Relaxed structures: TaPtSe4

In TaPtSe4, every Pt atom was replaced by Mo or W. Each began in the structure of TaPtSe4, and the atoms and the lattice relaxed within its symmetry.

TaPtSe4 (P2/m), unstable to distortion according to a learned potential, relaxed in LDA (SIESTA):
{"group": "P2/m", "cell": {"a": 5.708, "b": 3.611, "c": 6.187, "beta": 90.63}, "sites": [["Pt", "1a", 0, 0, 0], ["Se", "2m", 0.2704, 0, 0.6712], ["Se", "2n", 0.2578, 0.5, 0.1665], ["Ta", "1f", 0, 0.5, 0.5]]}

TaMoSe4 (P2/m), unstable to distortion according to a learned potential, relaxed in LDA (SIESTA):
{"group": "P2/m", "cell": {"a": 5.813, "b": 3.364, "c": 6.131, "beta": 90.2}, "sites": [["Mo", "1a", 0, 0, 0], ["Se", "2m", 0.3312, 0, 0.7251], ["Se", "2n", 0.1645, 0.5, 0.2716], ["Ta", "1e", 0.5, 0.5, 0]]}

TaWSe4 (P2/m), unstable to distortion according to a learned potential, relaxed in LDA (SIESTA):
{"group": "P2/m", "cell": {"a": 5.805, "b": 3.359, "c": 6.155, "beta": 90.17}, "sites": [["Se", "2m", 0.3309, 0, 0.7254], ["Se", "2n", 0.1641, 0.5, 0.2716], ["Ta", "1e", 0.5, 0.5, 0], ["W", "1a", 0, 0, 0]]}
